Relaxed structures: Ba2TiO4

In Ba2TiO4, one Ti atom in 4 was replaced by Zr, In or Sb. All runs used one cell of 28 atoms, in which the atoms and the lattice relaxed.

Ba2TiO4 (P21/c), relaxed in r2SCAN (VASP):
{"group": "P2_1/c", "cell": {"a": 6.149, "b": 7.682, "c": 11.87, "beta": 117.45}, "sites": [["Ba", "4e", 0.0248, 0.501, 0.8005], ["Ba", "4e", 0.3068, 0.1592, 0.0744], ["O", "4e", 0.1421, 0.6752, 0.6375], ["O", "4e", 0.2592, 0.681, 0.4277], ["O", "4e", 0.279, 0.0097, 0.5655], ["O", "4e", 0.333, 0.2397, 0.8113], ["Ti", "4e", 0.3435, 0.7199, 0.0828]]}

Zr substituting for Ti in Ba2TiO4 (P21/c), 1 in 4, relaxed in r2SCAN (VASP):
28
Lattice="6.2132 0.0072 0.0574 0.009 7.7208 -0.0057 0.6599 -0.007 10.6126" pbc="T T T"
O 1.368 3.898 0.714
O 4.205 6.333 0.784
Ba 1.527 6.449 0.785
Ti 1.723 2.141 0.893
O 0.2 1.306 1.475
O 3.152 1.873 2.011
Ba 4.998 3.898 2.158
Ba 4.713 7.709 3.163
O 0.358 5.757 3.266
O 3.291 5.315 3.833
Ba 1.979 2.688 4.437
Ti 1.73 6.081 4.434
O 5.548 2.581 4.533
O 1.92 0.134 4.697
O 4.69 7.549 5.92
O 1.386 5.261 6.039
Ba 4.898 5.105 6.09
Zr 5.123 1.687 6.242
O 3.446 2.584 6.731
Ba 2.177 7.667 7.472
O 6.536 1.894 7.596
Ba 1.909 3.824 8.512
O 3.807 5.824 8.636
O 6.769 6.338 9.22
Ti 5.213 5.542 9.771
O 2.742 1.375 9.883
Ba 5.43 1.213 9.986
O 5.52 3.789 10.013

Zr substituting for Ti in Ba2TiO4 (P21/c), 1 in 4, relaxed in PBEsol (VASP):
28
Lattice="6.1657 0.009 0.0732 0.0112 7.6523 -0.006 0.6828 -0.0072 10.5074" pbc="T T T"
O 1.344 3.871 0.696
O 4.149 6.28 0.795
Ba 1.508 6.397 0.77
Ti 1.714 2.124 0.889
O 0.193 1.285 1.458
O 3.139 1.875 2.014
Ba 4.979 3.865 2.149
Ba 4.669 7.64 3.144
O 0.363 5.724 3.213
O 3.289 5.254 3.811
Ba 1.987 2.667 4.407
Ti 1.729 6.027 4.392
O 5.543 2.567 4.496
O 1.942 0.139 4.666
O 4.668 7.478 5.86
Ba 4.873 5.057 6.034
O 1.368 5.213 5.99
Zr 5.106 1.675 6.196
O 3.427 2.571 6.667
Ba 2.189 7.597 7.399
O 6.513 1.865 7.558
Ba 1.906 3.79 8.434
O 3.796 5.756 8.538
O 6.752 6.292 9.151
Ti 5.195 5.493 9.684
O 2.769 1.361 9.781
Ba 5.418 1.2 9.911
O 5.518 3.749 9.937

In substituting for Ti in Ba2TiO4 (P21/c), 1 in 4, spin-polarized, relaxed in r2SCAN (VASP):
28
Lattice="6.1915 -0.0831 0.0313 -0.1023 7.7444 -0.0719 0.6131 -0.1074 10.6519" pbc="T T T"
O 1.325 3.911 0.684
Ba 1.44 6.469 0.714
Ti 1.69 2.153 0.849
O 4.129 6.279 0.752
O 0.175 1.326 1.443
O 3.107 1.813 1.958
Ba 4.951 3.815 2.135
Ba 4.71 -0.021 3.115
O 0.345 5.91 3.235
O 3.174 5.076 3.82
O 5.489 2.462 4.43
Ba 1.905 2.595 4.442
Ti 1.727 5.999 4.41
O 2.317 0.032 4.738
O 4.207 7.388 5.775
O 1.249 5.267 6.001
Ba 4.755 4.91 6.076
In 4.964 1.602 6.227
O 3.292 2.692 6.667
Ba 2.004 7.604 7.515
O 6.422 1.581 7.623
Ba 1.777 3.717 8.498
O 3.671 5.737 8.649
O 6.631 6.125 9.195
Ti 5.065 5.376 9.777
Ba 5.325 1.041 9.948
O 2.639 1.279 9.873
O 5.348 3.618 10.009

In substituting for Ti in Ba2TiO4 (P21/c), 1 in 4, spin-polarized, relaxed in PBEsol (VASP):
28
Lattice="6.1444 -0.0809 0.0429 -0.0999 7.6707 -0.0762 0.6288 -0.1128 10.5522" pbc="T T T"
O 1.301 3.881 0.67
Ba 1.428 6.412 0.698
Ti 1.681 2.132 0.842
O 4.08 6.221 0.76
O 0.167 1.299 1.419
O 3.092 1.805 1.959
Ba 4.927 3.776 2.123
Ba 4.677 -0.016 3.1
O 0.344 5.861 3.187
O 3.163 5.014 3.784
O 5.474 2.443 4.382
Ba 1.908 2.578 4.409
Ti 1.72 5.94 4.364
O 2.302 0.042 4.697
O 4.168 7.308 5.716
O 1.238 5.211 5.95
Ba 4.728 4.872 6.021
In 4.947 1.576 6.178
O 3.282 2.689 6.605
Ba 2.014 7.52 7.44
O 6.404 1.56 7.577
Ba 1.773 3.676 8.424
O 3.653 5.661 8.561
O 0.465 6.145 9.081
Ti 5.044 5.314 9.695
O 2.66 1.26 9.772
Ba 5.306 1.018 9.87
O 5.337 3.564 9.938

Sb substituting for Ti in Ba2TiO4 (P21/c), 1 in 4, spin-polarized, relaxed in r2SCAN (VASP):
28
Lattice="6.247 -0.0042 0.08 -0.0053 7.7323 -0.0057 0.7032 -0.008 10.5209" pbc="T T T"
O 1.349 3.916 0.747
O 4.194 6.279 0.831
Ba 1.52 6.457 0.847
Ti 1.697 2.153 0.876
O 0.194 1.317 1.508
O 3.2 1.819 1.87
Ba 4.986 3.868 2.189
Ba 4.704 -0.005 3.223
O 0.323 5.702 3.324
O 3.287 5.197 3.817
Ti 1.769 6.036 4.41
Ba 1.883 2.615 4.487
O 2.129 0.063 4.557
O 5.436 2.418 4.634
O 4.835 7.546 5.855
Ba 4.972 5.062 6.013
O 1.429 5.346 6.065
Sb 5.105 1.654 6.41
O 3.49 2.789 6.589
O 0.651 2.098 7.002
Ba 2.205 7.661 7.415
Ba 1.957 3.892 8.447
O 3.851 5.866 8.607
O 6.811 6.403 9.209
O 2.707 1.424 9.748
Ti 5.268 5.542 9.711
O 5.603 3.774 9.869
Ba 5.426 1.191 9.993

Sb substituting for Ti in Ba2TiO4 (P21/c), 1 in 4, spin-polarized, relaxed in PBEsol (VASP):
28
Lattice="6.2095 -0.0063 0.1015 -0.0078 7.6707 -0.0094 0.7367 -0.0133 10.4082" pbc="T T T"
O 1.324 3.885 0.738
O 4.143 6.231 0.846
Ba 1.505 6.405 0.829
Ti 1.696 2.131 0.87
O 0.192 1.281 1.475
O 3.196 1.812 1.87
Ba 4.976 3.833 2.177
Ba 4.669 7.661 3.193
O 0.324 5.674 3.268
O 3.286 5.142 3.788
Ba 1.895 2.591 4.449
Ti 1.767 5.985 4.362
O 2.147 0.065 4.527
O 5.45 2.41 4.576
O 4.793 7.469 5.812
Ba 4.956 5.019 5.95
O 1.411 5.299 6.008
Sb 5.097 1.647 6.359
O 3.472 2.79 6.521
O 0.691 2.051 6.96
Ba 2.229 7.587 7.337
Ba 1.962 3.859 8.367
O 3.85 5.797 8.515
O 6.808 6.358 9.138
O 2.765 1.412 9.635
Ti 5.265 5.492 9.622
O 5.617 3.732 9.795
Ba 5.433 1.175 9.908
